Relaxed structures from a DFT study of Ni on Zr's site in ZrO2 (P42/nmc)

They can include metastable forms and reference structures, such as a clean host or a free molecule. Learned potentials proposed many of the starting structures, and made any amorphous part.

A periodic cell (NiO96Zr47, charge +3, atomic moments summing to 0.9 μB), relaxed in r2SCAN:
144
Lattice="0 -7.2017 10.4544 7.2017 -10.8025 0 7.2017 10.8025 0" pbc="T T T"
O 4.525 -2.727 0.237
O 8.089 -2.691 0.193
O 11.688 0.896 0.232
O 4.516 -6.295 0.264
O 8.102 -6.317 0.264
O 11.673 -2.709 0.27
O 0.86 0.886 0.31
O 4.514 0.885 0.287
O 8.086 0.92 0.263
O 4.425 4.496 0.266
O 8.096 4.491 0.26
O 8.061 8.067 0.266
Zr 8.089 -4.48 1.244
Zr 8.101 -8.089 1.307
Zr 4.521 -4.509 1.306
Zr 11.718 -4.488 1.286
Zr 0.789 -0.932 1.32
Zr 4.621 -0.929 1.3
Zr 8.103 -0.884 1.252
Zr 11.659 -0.907 1.263
Zr 4.483 2.702 1.31
Zr 8.074 2.687 1.319
Zr 11.687 2.699 1.293
Zr 8.102 6.275 1.308
O 2.715 -0.84 2.188
O 6.329 -4.579 2.346
O 9.891 -4.593 2.333
O 9.879 -0.92 2.327
O 2.695 2.302 2.342
O 9.884 2.737 2.337
O 6.312 -8.197 2.377
O 2.706 -4.525 2.361
O 6.374 -0.95 2.359
O 13.397 -0.936 2.397
O 6.258 2.629 2.383
O 6.291 6.3 2.359
O 8.12 -2.771 2.837
O 4.526 -2.71 2.837
O 11.64 0.914 2.83
O 4.463 4.407 2.85
O 4.54 -6.357 2.893
O 8.159 -6.448 2.883
O 11.686 -2.753 2.895
O 0.908 -2.669 2.874
O 8.097 0.923 2.882
O 8.076 4.491 2.876
O 8.081 -10.184 3.011
O 4.511 0.668 2.973
Ni 2.694 0.577 3.36
Zr 6.202 -9.896 3.859
Zr 2.702 -6.303 3.896
Zr 6.329 -6.343 3.923
Zr 9.917 -6.071 3.908
Zr 2.732 -2.729 3.895
Zr 6.329 -2.708 3.907
Zr 13.498 -2.675 3.939
Zr 9.884 -2.589 3.883
Zr 9.854 0.938 3.895
Zr 6.285 4.498 3.885
Zr 6.278 0.933 3.992
O 9.677 -9.004 4.739
O 2.753 -0.785 4.66
O 6.394 -4.531 4.948
O 10.014 -4.357 4.949
O 6.57 -11.581 5.014
O 6.539 -8.18 5.041
O 13.426 -4.552 4.967
O 2.808 -4.528 4.959
O 6.34 -0.922 4.964
O 9.931 -0.852 4.966
O 9.937 2.707 4.967
O 6.359 2.792 5.018
O 4.575 -9.889 5.451
O 8.764 -9.518 5.549
O 11.463 -6.407 5.461
O 4.631 -6.341 5.505
O 8.341 -6.293 5.49
O 0.974 -2.742 5.479
O 4.49 -2.678 5.466
O 8.129 -2.669 5.47
O 11.874 -2.609 5.51
O 8.099 0.928 5.497
O 8.177 4.531 5.485
O 4.745 0.976 5.591
Zr 4.447 -8.116 6.534
Zr 0.92 -4.526 6.547
Zr 4.481 -4.492 6.536
Zr 11.719 -4.483 6.528
Zr 8.096 -4.43 6.534
Zr 4.554 -0.854 6.466
Zr 8.087 -0.869 6.542
Zr 8.122 2.73 6.53
Zr 8.06 -11.816 6.591
Zr 11.833 -8.091 6.641
Zr 11.678 -0.863 6.565
Zr 7.97 -7.881 6.763
O 9.925 -11.595 7.42
O 9.922 -8.018 7.479
O 6.27 -11.701 7.616
O 2.701 -8.085 7.577
O 6.304 -4.497 7.57
O 9.899 -4.545 7.553
O 2.683 -4.397 7.578
O 13.541 -4.433 7.578
O 6.299 -0.875 7.59
O 9.898 -0.927 7.578
O 6.179 -8.006 7.681
O 6.38 2.739 7.659
O 8.032 -9.834 7.974
O 8.108 -13.365 8.095
O 4.479 -9.911 8.081
O 0.92 -6.253 8.121
O 8.06 -6.29 8.144
O 4.434 -6.191 8.132
O 11.774 -6.248 8.086
O 4.505 -2.68 8.094
O 8.094 -2.719 8.088
O 11.678 -2.745 8.102
O 8.11 0.877 8.107
O 4.512 0.984 8.15
Zr 6.276 -13.513 9.147
Zr 9.873 -9.89 9.069
Zr 9.953 -6.266 9.115
Zr 6.294 -2.704 9.133
Zr 2.687 -9.917 9.16
Zr 6.267 -9.916 9.154
Zr 2.683 -6.326 9.198
Zr 6.214 -6.266 9.193
Zr 13.543 -6.299 9.195
Zr 2.729 -2.726 9.154
Zr 9.89 -2.697 9.156
Zr 6.32 0.877 9.172
O 9.867 -11.678 10.106
O 9.889 -8.093 10.124
O 6.3 -15.297 10.213
O 6.319 -11.705 10.199
O 2.67 -8.131 10.157
O 6.293 -8.099 10.216
O 13.494 -8.112 10.24
O 2.673 -4.506 10.217
O 6.255 -4.47 10.222
O 9.925 -4.497 10.183
O 6.255 -0.926 10.204
O 9.895 -0.909 10.206

A periodic cell (NiO40Zr19, charge +3, atomic moments summing to 0.9 μB), relaxed in r2SCAN:
60
Lattice="3.6008 7.2017 -5.2272 3.6008 7.2017 5.2272 7.2017 -3.6008 -5.2272" pbc="T T T"
O 10.021 5.97 -8.083
O 9.953 2.886 -8.028
O 7.946 4.465 -7.655
Zr 9.675 4.522 -6.558
Zr 6.204 4.513 -6.531
O 6.253 6.322 -5.572
O 6.257 2.742 -5.473
O 13.484 9.887 -5.476
O 10.019 2.826 -5.375
O 10.014 6.221 -5.392
O 8.105 1.025 -5.09
O 4.448 4.514 -5.09
O 8.068 4.532 -5.053
O 11.815 8.031 -5.046
O 8.091 8.098 -4.897
Zr 8.087 -0.762 -4.058
Zr 4.478 2.787 -3.954
Zr 4.438 6.243 -4.045
Zr 11.676 9.87 -3.971
Zr 8.05 9.953 -3.997
Zr 8.023 2.759 -3.898
Zr 7.962 6.293 -3.896
Zr 11.568 6.391 -3.804
O 6.177 6.071 -2.979
O 6.25 10.136 -3.044
O 6.262 2.807 -2.863
O 9.816 9.725 -2.895
O 9.816 2.591 -2.818
O 9.775 6.518 -2.825
O 7.944 0.893 -2.453
O 4.359 4.423 -2.46
O 8.108 11.744 -2.471
O 8.134 4.514 -2.408
O 11.782 8.096 -2.441
O 4.595 0.748 -2.317
O 7.845 8.077 -2.157
Zr 2.693 0.918 -1.429
Zr 6.235 4.5 -1.441
Zr 6.201 11.657 -1.441
Zr 2.715 4.659 -1.267
Zr 9.879 8.148 -1.333
Zr 6.301 0.862 -1.209
Zr 9.835 4.497 -1.222
O 4.822 8.072 -1.24
Ni 6.689 8.07 -0.775
O 6.654 9.837 -0.471
O 2.709 2.761 -0.417
O 6.666 6.308 -0.386
O 6.369 2.677 -0.26
O 9.926 6.343 -0.236
O 4.594 4.565 0.145
O 8.151 4.462 0.245
O 4.956 8.103 0.213
O 8.172 8.087 0.301
O 0.915 0.926 0.373
Zr 8.139 6.217 1.338
Zr 4.397 6.224 1.409
O 6.268 6.401 2.245
O 6.272 9.645 2.157
O 4.353 8.115 2.801

A periodic cell (NiO40Zr19, charge +5, atomic moments summing to 0.9 μB), relaxed in r2SCAN:
60
Lattice="3.6008 7.2017 -5.2272 3.6008 7.2017 5.2272 7.2017 -3.6008 -5.2272" pbc="T T T"
O 9.908 2.525 -8.067
O 10.09 6.118 -7.889
O 8.138 4.427 -7.618
Zr 6.225 4.418 -6.682
Zr 9.83 4.539 -6.279
O 6.217 6.192 -5.556
O 6.292 2.635 -5.43
O 9.876 2.616 -5.392
O 13.513 9.982 -5.441
O 9.902 6.347 -5.301
O 8.117 0.854 -5.045
O 8.137 4.487 -4.989
O 11.829 8.05 -5.036
O 7.994 8.042 -4.935
Zr 4.517 6.187 -4.245
Zr 8.124 -0.893 -3.972
Zr 8.105 2.637 -3.966
Zr 11.619 9.899 -3.981
Zr 4.546 2.64 -3.929
Zr 11.791 6.24 -3.884
Zr 8.258 6.263 -3.921
Zr 8.059 9.868 -3.932
Zr 4.638 -1.017 -3.745
O 6.272 6.629 -3.016
O 9.913 9.872 -2.857
O 2.792 2.619 -2.81
O 6.343 2.641 -2.785
O 9.831 2.765 -2.772
O 9.983 6.359 -2.757
O 6.195 9.505 -2.748
O 4.627 4.501 -2.55
O 3.719 7.169 -2.588
O 8.147 0.856 -2.477
O 7.969 11.595 -2.514
O 4.596 0.737 -2.377
O 8.048 4.687 -2.392
O 11.839 8.124 -2.424
O 8.217 8.224 -2.284
O 6.229 6.816 -1.657
Zr 6.392 0.799 -1.336
Zr 2.743 0.911 -1.268
Zr 6.317 4.246 -1.331
Zr 2.888 4.49 -1.328
Zr 9.888 4.583 -1.321
Zr 10.134 8.075 -1.296
Zr 6.248 11.785 -1.321
Ni 6.803 8.466 -1.237
O 6.365 9.866 -0.272
O 6.31 2.549 -0.192
O 2.826 2.763 -0.17
O 9.88 6.311 -0.095
O 4.731 4.614 0.104
O 8.022 11.563 0.07
O 1.003 0.936 0.21
O 7.906 4.551 0.199
O 4.429 8.074 0.229
O 7.779 7.951 0.255
Zr 4.388 6.33 1.362
O 6.283 6.16 2.198
O 4.516 8.083 2.864

A periodic cell (NiO40Zr19, charge +5, atomic moments summing to 0.9 μB), relaxed in r2SCAN:
60
Lattice="3.6008 7.2017 -5.2272 3.6008 7.2017 5.2272 7.2017 -3.6008 -5.2272" pbc="T T T"
O 9.889 2.594 -8.055
O 10.064 6.232 -7.936
O 8.097 4.564 -7.629
Zr 6.254 4.476 -6.678
Zr 9.813 4.693 -6.282
O 6.201 6.187 -5.454
O 9.901 2.721 -5.431
O 6.326 2.799 -5.434
O 13.6 10.073 -5.432
O 9.874 6.512 -5.303
O 8.074 0.999 -5.154
O 11.967 8.037 -5.139
O 8.172 4.603 -4.986
O 7.915 8.133 -5.014
Zr 7.973 -0.759 -4.147
Zr 4.591 6.202 -4.115
Zr 8.206 9.949 -4.081
Zr 8.148 2.768 -3.977
Zr 11.685 9.89 -4.033
Zr 4.604 2.703 -3.859
Zr 8.108 6.412 -3.906
Zr 11.634 6.341 -3.793
O 2.757 2.658 -2.946
O 9.951 9.906 -2.879
O 6.376 2.702 -2.81
O 9.944 2.821 -2.808
O 6.174 9.701 -2.772
O 9.866 6.414 -2.735
O 6.324 6.514 -2.739
O 8.205 0.936 -2.57
O 3.648 7.264 -2.605
O 4.594 4.52 -2.53
O 11.777 8.156 -2.481
O 8.016 11.596 -2.55
O 4.598 0.836 -2.428
O 8.094 4.577 -2.413
O 8.157 8.257 -2.42
O 5.907 9.015 -1.688
Zr 6.436 0.877 -1.435
Zr 10.004 8.244 -1.355
Zr 6.326 12.024 -1.386
Zr 2.702 0.933 -1.296
Zr 6.314 4.481 -1.347
Zr 2.786 4.558 -1.312
Zr 9.851 4.646 -1.322
Ni 6.905 7.597 -1.301
O 6.328 2.623 -0.211
O 2.735 2.838 -0.188
O 6.406 6.315 -0.21
O 9.846 6.417 -0.131
O 4.618 4.585 0.102
O 7.922 8.203 0.121
O 7.806 11.518 0.085
O 8.076 4.511 0.216
O 1.068 0.982 0.31
O 4.386 8.224 0.258
Zr 4.495 6.417 1.223
Zr 8.1 6.273 1.416
O 6.238 6.348 2.391
O 4.476 8.25 2.915

A periodic cell (NiO40Zr19, charge +6, net moment 2 μB), relaxed in HSE06:
60
Lattice="3.6008 7.2017 -5.2272 3.6008 7.2017 5.2272 7.2017 -3.6008 -5.2272" pbc="T T T"
O 9.99 2.837 -7.98
O 10.063 5.952 -7.923
O 8.004 4.391 -7.552
Zr 6.112 4.428 -6.568
Zr 9.689 4.423 -6.378
O 6.191 6.231 -5.503
O 6.004 2.59 -5.427
O 13.371 9.977 -5.395
O 9.957 2.666 -5.298
O 9.836 6.221 -5.274
O 8.055 0.999 -5.143
O 11.87 7.904 -5.054
O 8.001 8.044 -5.082
O 7.991 4.421 -4.991
Zr 8.023 -0.78 -4.104
Zr 4.427 6.299 -4.078
Zr 8.089 9.81 -4.006
Zr 8.048 2.674 -3.894
Zr 4.526 2.816 -3.873
Zr 7.983 6.311 -3.909
Zr 11.721 9.829 -3.919
Zr 11.574 6.281 -3.767
Zr 4.628 -1.177 -3.619
O 6.148 9.474 -3.157
O 2.715 2.475 -3.077
O 6.11 6.75 -2.896
O 9.894 9.838 -2.855
O 6.297 2.671 -2.77
O 9.763 2.706 -2.716
O 9.834 6.384 -2.706
O 8.059 0.789 -2.494
O 4.538 4.454 -2.506
O 11.807 8.095 -2.47
O 7.912 11.586 -2.486
O 4.602 0.677 -2.442
O 7.982 4.651 -2.381
O 8.083 8.189 -2.449
Ni 6.382 8.249 -1.849
Zr 2.723 0.867 -1.388
Zr 10.016 8.152 -1.413
Zr 6.318 0.693 -1.279
Zr 6.305 4.204 -1.282
Zr 2.81 4.609 -1.312
Zr 9.806 4.625 -1.253
Zr 6.167 11.858 -1.307
O 4.646 8.176 -1.126
O 6.674 9.693 -0.738
O 6.814 7.078 -0.509
O 2.745 2.778 -0.402
O 6.368 2.478 -0.197
O 9.765 6.418 -0.089
O 4.729 4.582 0.141
O 7.914 11.699 0.136
O 0.781 0.948 0.237
O 7.903 4.504 0.244
O 7.617 7.644 0.293
O 4.669 8.069 0.285
Zr 4.354 6.189 1.475
O 6.228 6.187 2.325
O 4.392 8.077 2.832

A periodic cell (NiO40Zr19, charge +5, net moment 1 μB), relaxed in HSE06:
60
Lattice="3.6008 7.2017 -5.2272 3.6008 7.2017 5.2272 7.2017 -3.6008 -5.2272" pbc="T T T"
O 9.991 2.853 -8.012
O 10.07 5.918 -7.96
O 8.008 4.401 -7.552
Zr 6.126 4.441 -6.587
Zr 9.689 4.413 -6.382
O 6.045 2.605 -5.48
O 6.22 6.237 -5.505
O 13.398 9.926 -5.436
O 9.932 2.634 -5.329
O 9.844 6.216 -5.314
O 8.036 0.979 -5.136
O 4.372 4.538 -5.104
O 8.008 4.431 -4.978
O 7.997 8.049 -5.025
O 11.805 7.956 -5.033
Zr 8.019 -0.788 -4.109
Zr 4.451 6.306 -4.057
Zr 4.456 2.815 -4.018
Zr 8.098 9.825 -3.978
Zr 11.749 9.821 -3.954
Zr 8.027 2.666 -3.903
Zr 7.98 6.321 -3.892
Zr 11.617 6.282 -3.82
Zr 4.628 -1.194 -3.639
O 2.719 2.498 -3.003
O 6.139 9.59 -3.042
O 6.131 6.776 -2.877
O 9.919 9.834 -2.9
O 6.241 2.674 -2.839
O 9.851 6.386 -2.762
O 9.746 2.68 -2.744
O 8.018 0.796 -2.484
O 4.516 4.462 -2.545
O 11.821 8.091 -2.47
O 7.942 11.596 -2.503
O 4.578 0.605 -2.369
O 7.982 4.629 -2.377
O 8.086 8.254 -2.395
Ni 6.398 8.34 -1.759
Zr 2.722 0.868 -1.366
Zr 10.023 8.135 -1.436
Zr 6.301 0.698 -1.275
Zr 6.264 4.187 -1.336
Zr 2.811 4.575 -1.336
Zr 9.811 4.556 -1.267
Zr 6.174 11.681 -1.315
O 4.646 8.14 -1.103
O 6.605 9.764 -0.599
O 2.741 2.778 -0.357
O 6.864 7.178 -0.428
O 6.315 2.493 -0.243
O 9.774 6.384 -0.13
O 4.723 4.584 0.121
O 0.815 0.945 0.25
O 7.91 4.475 0.236
O 4.621 8.036 0.304
O 7.684 7.737 0.378
Zr 4.334 6.171 1.481
O 6.227 6.164 2.304
O 4.4 8.052 2.842

A periodic cell (NiO40Zr19, charge +3, net moment 1 μB), relaxed in HSE06:
60
Lattice="3.6008 7.2017 -5.2272 3.6008 7.2017 5.2272 7.2017 -3.6008 -5.2272" pbc="T T T"
O 9.92 2.729 -8.044
O 8.087 4.447 -7.592
Zr 6.323 4.44 -6.482
Zr 9.958 4.372 -6.548
O 6.407 6.24 -5.482
O 9.999 2.623 -5.386
O 6.312 2.669 -5.4
O 13.488 10.015 -5.382
O 10.051 6.14 -5.338
O 8.183 4.376 -5.019
O 4.43 4.485 -4.959
O 8.117 0.833 -4.936
O 11.736 8.131 -4.882
O 8.293 8.02 -4.836
Zr 8.249 6.139 -4.037
Zr 8.262 9.941 -4.033
Zr 4.53 2.632 -3.929
Zr 8.126 2.631 -3.867
Zr 4.452 6.316 -3.919
Zr 11.781 6.302 -3.869
Zr 11.686 9.964 -3.889
Zr 8.027 -1.018 -3.799
O 2.778 2.6 -2.853
O 6.395 6.353 -2.934
O 6.332 2.704 -2.814
O 9.913 9.7 -2.786
O 6.393 10.073 -2.849
O 6.297 -0.945 -2.704
O 9.885 2.623 -2.746
O 9.765 6.536 -2.689
O 4.551 4.536 -2.392
O 8.175 4.47 -2.429
O 4.522 8.167 -2.365
O 7.172 8.964 -2.385
O 8.123 0.824 -2.3
O 4.587 0.866 -2.269
O 11.844 8.008 -2.29
O 8.182 11.752 -2.333
O 6.429 6.494 -1.524
Zr 6.354 4.319 -1.376
Zr 2.714 0.897 -1.319
Zr 2.831 4.47 -1.295
Zr 9.87 4.566 -1.266
Zr 6.366 0.775 -1.184
Zr 10.148 8.055 -1.157
Zr 6.332 11.771 -1.221
Ni 6.122 8.275 -0.979
O 2.984 2.707 -0.268
O 6.354 2.641 -0.202
O 6.158 9.918 -0.211
O 9.979 6.242 -0.058
O 4.833 4.626 0.241
O 7.919 4.624 0.235
O 8.063 8.034 0.242
O 1.06 0.897 0.259
O 4.798 7.945 0.287
Zr 4.433 6.257 1.449
Zr 8.187 6.351 1.432
O 6.32 6.425 2.261
O 4.416 8.187 2.883

A periodic cell (NiO40Zr19, charge +2), relaxed in HSE06:
60
Lattice="3.6008 7.2017 -5.2272 3.6008 7.2017 5.2272 7.2017 -3.6008 -5.2272" pbc="T T T"
O 10.007 5.969 -8.105
O 9.943 2.892 -8.048
O 7.939 4.478 -7.635
Zr 9.666 4.532 -6.562
Zr 6.205 4.532 -6.514
O 6.268 6.343 -5.575
O 6.262 2.74 -5.505
O 13.52 9.865 -5.505
O 10.035 2.823 -5.411
O 10.037 6.226 -5.419
O 8.112 1.033 -5.066
O 4.503 4.533 -5.062
O 8.082 4.541 -5.03
O 11.808 8.046 -5.02
O 8.11 8.099 -4.878
Zr 8.065 -0.748 -4.066
Zr 4.469 2.797 -3.981
Zr 4.436 6.248 -4.039
Zr 8.029 9.929 -3.961
Zr 11.676 9.865 -3.961
Zr 8.019 2.763 -3.897
Zr 7.96 6.311 -3.863
Zr 11.581 6.4 -3.804
O 6.226 10.162 -3.08
O 6.175 6.058 -3.001
O 9.822 2.588 -2.854
O 6.255 2.81 -2.9
O 9.793 6.509 -2.85
O 9.827 9.724 -2.923
O 8.113 11.738 -2.452
O 7.94 0.892 -2.426
O 4.354 4.43 -2.439
O 8.137 4.507 -2.383
O 11.773 8.089 -2.424
O 4.588 0.739 -2.298
O 7.851 8.077 -2.147
Zr 2.693 0.919 -1.445
Zr 6.237 4.523 -1.429
Zr 9.819 8.144 -1.356
Zr 6.21 11.627 -1.439
Zr 2.704 4.634 -1.262
Zr 6.296 0.875 -1.209
Zr 9.842 4.481 -1.218
O 4.831 8.081 -1.207
Ni 6.659 8.074 -0.747
O 6.675 9.872 -0.496
O 2.695 2.744 -0.425
O 6.666 6.269 -0.407
O 6.384 2.687 -0.286
O 9.923 6.345 -0.261
O 4.566 4.534 0.173
O 4.973 8.1 0.205
O 8.209 4.437 0.281
O 8.133 8.087 0.307
O 0.901 0.929 0.398
Zr 8.109 6.206 1.31
Zr 4.401 6.197 1.397
O 6.259 6.392 2.248
O 6.276 9.666 2.165
O 4.362 8.115 2.818

A periodic cell (NiO40Zr19, charge +1, net moment 1 μB), relaxed in HSE06:
60
Lattice="3.6008 7.2017 -5.2272 3.6008 7.2017 5.2272 7.2017 -3.6008 -5.2272" pbc="T T T"
O 9.984 2.86 -8.156
O 8.068 4.458 -7.609
Zr 10.008 4.445 -6.621
Zr 6.309 4.467 -6.519
O 6.074 2.611 -5.518
O 10.03 2.693 -5.511
O 6.321 6.293 -5.534
O 13.395 9.935 -5.523
O 9.942 6.187 -5.446
O 8.078 0.901 -5.001
O 8.052 4.356 -5.032
O 4.442 4.555 -5.001
O 11.659 8.106 -4.928
O 8.149 8.047 -4.779
Zr 8.142 6.124 -4.018
Zr 8.139 2.643 -3.855
Zr 4.498 2.787 -3.933
Zr 4.617 6.305 -3.882
Zr 11.717 6.363 -3.873
Zr 8.098 9.92 -3.949
Zr 11.724 9.931 -3.949
Zr 8.163 -0.878 -3.847
O 6.419 6.084 -2.982
O 6.325 10.274 -3.021
O 6.35 -1.051 -2.855
O 9.953 2.581 -2.915
O 2.721 2.702 -2.871
O 6.308 2.802 -2.925
O 9.833 6.549 -2.855
O 9.866 9.71 -2.879
O 4.496 4.517 -2.397
O 8.243 4.457 -2.395
O 11.828 8.155 -2.358
O 8.205 11.704 -2.393
O 4.574 0.842 -2.257
O 8.022 0.937 -2.33
O 4.777 8.139 -2.112
O 7.664 8.212 -1.901
Zr 2.7 0.89 -1.361
Zr 6.372 4.518 -1.4
Zr 6.339 11.716 -1.396
Zr 2.794 4.462 -1.284
Zr 10.063 8.101 -1.347
Zr 6.324 0.867 -1.176
Zr 9.9 4.545 -1.187
Ni 6.187 8.119 -0.729
O 6.159 6.301 -0.385
O 2.744 2.659 -0.294
O 6.322 2.698 -0.285
O 6.211 9.938 -0.346
O 9.745 6.399 -0.215
O 4.545 4.45 0.204
O 8.016 4.542 0.248
O 0.862 0.923 0.371
O 4.725 8.111 0.398
O 7.579 8.109 0.515
Zr 4.542 6.195 1.263
Zr 8.118 6.277 1.379
O 6.29 6.346 2.344
O 4.435 8.232 2.966

A periodic cell (NiO40Zr19), relaxed in HSE06:
60
Lattice="3.6008 7.2017 -5.2272 3.6008 7.2017 5.2272 7.2017 -3.6008 -5.2272" pbc="T T T"
O 9.947 2.811 -8.108
O 8.104 4.481 -7.547
Zr 10.06 4.49 -6.595
Zr 6.339 4.488 -6.497
O 6.175 2.662 -5.497
O 10.028 2.741 -5.496
O 10.008 6.224 -5.464
O 6.288 6.327 -5.548
O 13.471 9.931 -5.5
O 4.442 4.536 -4.973
O 8.138 0.939 -4.948
O 8.062 4.463 -4.946
O 8.141 8.061 -4.864
O 11.74 8.103 -4.921
Zr 8.167 -0.833 -3.895
Zr 8.102 2.7 -3.865
Zr 4.472 2.776 -3.935
Zr 8.04 6.235 -3.895
Zr 4.529 6.313 -3.92
Zr 11.67 6.344 -3.891
Zr 8.075 9.894 -3.922
Zr 11.704 9.902 -3.909
O 6.28 5.921 -3.03
O 6.325 10.283 -3.03
O 6.368 -1.04 -2.868
O 2.676 2.64 -2.927
O 9.929 2.63 -2.908
O 6.277 2.774 -2.908
O 9.839 6.442 -2.867
O 9.859 9.792 -2.881
O 4.566 0.856 -2.3
O 8.031 0.951 -2.313
O 4.404 4.425 -2.345
O 8.175 4.454 -2.315
O 11.705 8.123 -2.321
O 8.202 11.778 -2.346
O 4.816 8.099 -2.146
O 7.789 8.103 -2.139
Zr 2.704 0.902 -1.38
Zr 6.272 4.493 -1.379
Zr 9.752 8.115 -1.366
Zr 6.333 11.711 -1.38
Zr 2.667 4.515 -1.269
Zr 6.313 0.876 -1.218
Zr 9.892 4.525 -1.218
Ni 6.303 8.102 -0.832
O 6.282 6.295 -0.409
O 6.324 9.91 -0.409
O 2.716 2.676 -0.321
O 6.336 2.673 -0.272
O 9.797 6.378 -0.235
O 4.561 4.468 0.254
O 8.065 4.501 0.307
O 4.797 8.108 0.337
O 7.802 8.096 0.342
O 0.862 0.942 0.359
Zr 4.531 6.227 1.292
Zr 8.136 6.259 1.339
O 6.326 6.363 2.302
O 4.439 8.145 2.926

A periodic cell (NiO40Zr19, charge -1, net moment 3 μB), relaxed in HSE06:
60
Lattice="3.6008 7.2017 -5.2272 3.6008 7.2017 5.2272 7.2017 -3.6008 -5.2272" pbc="T T T"
O 9.931 2.786 -8.129
O 8.096 4.46 -7.565
Zr 6.347 4.5 -6.545
Zr 9.982 4.5 -6.53
O 6.336 2.743 -5.523
O 9.874 2.654 -5.523
O 6.3 6.286 -5.538
O 9.882 6.35 -5.536
O 13.473 9.899 -5.504
O 8.05 0.889 -4.943
O 4.4 4.471 -4.941
O 8.158 4.509 -4.944
O 8.056 8.119 -4.918
O 11.779 8.077 -4.944
Zr 8.111 -0.908 -3.923
Zr 4.499 2.687 -3.92
Zr 8.104 2.7 -3.926
Zr 4.516 6.275 -3.912
Zr 8.094 6.302 -3.921
Zr 11.683 6.286 -3.934
Zr 8.092 9.926 -3.911
Zr 11.704 9.9 -3.915
O 6.303 6.043 -2.979
O 6.302 10.16 -2.98
O 6.325 -1.019 -2.907
O 2.684 2.648 -2.927
O 9.912 2.633 -2.9
O 6.296 2.767 -2.9
O 9.881 6.42 -2.908
O 9.878 9.816 -2.901
O 4.522 0.899 -2.309
O 8.052 0.925 -2.319
O 4.451 4.481 -2.31
O 8.158 4.477 -2.32
O 4.663 8.096 -2.286
O 7.944 8.105 -2.286
O 11.715 8.143 -2.338
O 8.158 11.721 -2.311
Zr 2.701 0.897 -1.313
Zr 6.303 0.946 -1.289
Zr 2.66 4.499 -1.318
Zr 9.906 4.452 -1.289
Zr 6.306 4.579 -1.323
Ni 6.303 8.099 -1.306
Zr 9.828 8.098 -1.305
Zr 6.305 11.624 -1.323
O 2.708 2.712 -0.31
O 6.337 2.699 -0.278
O 9.927 6.25 -0.309
O 6.313 6.454 -0.33
O 6.294 9.746 -0.331
O 0.948 0.88 0.31
O 4.605 4.527 0.286
O 8.03 4.521 0.283
O 4.25 8.1 0.358
O 8.357 8.102 0.357
Zr 4.507 6.312 1.309
Zr 8.125 6.311 1.29
O 6.324 6.351 2.299
O 4.484 8.099 2.919

A periodic cell (NiO40Zr19, charge -2, net moment 2 μB), relaxed in HSE06:
60
Lattice="3.6008 7.2017 -5.2272 3.6008 7.2017 5.2272 7.2017 -3.6008 -5.2272" pbc="T T T"
O 9.93 2.727 -8.128
O 8.125 4.477 -7.53
Zr 10.062 4.507 -6.602
Zr 6.365 4.496 -6.491
O 9.928 6.29 -5.554
O 6.304 2.675 -5.539
O 9.902 2.724 -5.538
O 6.306 6.34 -5.535
O 13.511 9.873 -5.511
O 8.128 8.097 -4.959
O 8.173 0.895 -4.899
O 4.543 4.508 -4.934
O 8.033 4.503 -4.899
O 11.64 8.121 -4.905
Zr 11.69 6.299 -3.956
Zr 8.147 -0.914 -3.91
Zr 4.477 2.718 -3.936
Zr 8.104 2.698 -3.906
Zr 4.523 6.322 -3.919
Zr 8.062 6.311 -3.909
Zr 8.084 9.878 -3.921
Zr 11.706 9.901 -3.887
O 6.287 6.002 -2.995
O 6.321 10.198 -2.994
O 6.335 -0.947 -2.929
O 2.67 2.647 -2.917
O 6.287 2.706 -2.924
O 9.922 2.695 -2.924
O 9.875 6.346 -2.928
O 9.879 9.873 -2.901
O 4.628 8.1 -2.367
O 7.982 8.099 -2.367
O 4.523 0.898 -2.335
O 8.075 0.956 -2.282
O 4.427 4.427 -2.304
O 8.135 4.447 -2.284
O 11.686 8.124 -2.303
O 8.182 11.773 -2.305
Zr 2.705 0.899 -1.369
Zr 9.75 8.093 -1.374
Zr 6.303 0.934 -1.281
Zr 2.644 4.503 -1.263
Zr 6.264 4.537 -1.341
Zr 9.907 4.463 -1.28
Zr 6.346 11.663 -1.341
Ni 6.305 8.1 -1.042
O 2.698 2.658 -0.308
O 6.295 2.726 -0.283
O 6.31 6.232 -0.272
O 9.88 6.309 -0.327
O 6.295 9.968 -0.271
O 0.874 0.901 0.268
O 4.46 4.491 0.293
O 8.164 4.48 0.321
O 4.458 8.096 0.296
O 8.146 8.105 0.295
Zr 4.531 6.28 1.291
Zr 8.121 6.301 1.272
O 6.336 6.351 2.31
O 4.486 8.1 2.893

A periodic cell (NiO40Zr19, charge -3, net moment 1 μB), relaxed in HSE06:
60
Lattice="3.6008 7.2017 -5.2272 3.6008 7.2017 5.2272 7.2017 -3.6008 -5.2272" pbc="T T T"
O 9.88 2.533 -8.171
O 8.194 4.55 -7.561
Zr 10.006 4.525 -6.567
Zr 6.386 4.508 -6.512
O 6.428 2.676 -5.596
O 9.78 2.722 -5.596
O 9.869 6.334 -5.58
O 6.34 6.345 -5.508
O 13.535 9.838 -5.543
O 8.095 8.14 -5.048
O 8.172 0.863 -4.903
O 4.636 4.483 -4.923
O 8.032 4.533 -4.902
O 11.553 8.116 -4.914
Zr 8.14 -0.987 -3.947
Zr 4.431 2.72 -3.899
Zr 8.105 2.698 -3.944
Zr 4.517 6.319 -3.908
Zr 11.682 6.301 -3.933
Zr 8.07 6.384 -3.948
Zr 8.092 9.881 -3.909
Zr 11.704 9.899 -3.941
O 6.263 2.662 -2.969
O 9.945 2.739 -2.969
O 6.307 6.078 -2.966
O 6.301 10.122 -2.966
O 6.335 -0.738 -2.95
O 9.874 6.138 -2.948
O 9.928 10.072 -2.945
O 2.649 2.745 -2.842
O 4.361 8.079 -2.562
O 8.249 8.123 -2.561
O 4.461 0.935 -2.384
O 8.114 1.049 -2.27
O 4.46 4.437 -2.293
O 8.095 4.354 -2.273
O 11.617 8.054 -2.332
O 8.148 11.768 -2.291
Zr 6.295 0.959 -1.355
Zr 9.914 4.435 -1.357
Zr 6.273 4.55 -1.352
Zr 6.334 11.65 -1.354
Zr 2.704 0.897 -1.333
Zr 2.622 4.491 -1.282
Zr 9.805 8.073 -1.339
O 9.938 6.262 -0.352
O 2.667 2.652 -0.282
O 6.272 2.76 -0.317
Ni 6.304 8.1 -0.23
O 6.33 6.155 -0.148
O 6.277 10.045 -0.149
O 0.909 0.858 0.177
O 4.368 4.516 0.304
O 8.252 4.483 0.31
O 4.318 8.084 0.271
O 8.288 8.115 0.272
Zr 4.576 6.277 1.328
Zr 8.127 6.296 1.295
O 6.357 6.258 2.385
O 4.548 8.067 2.842
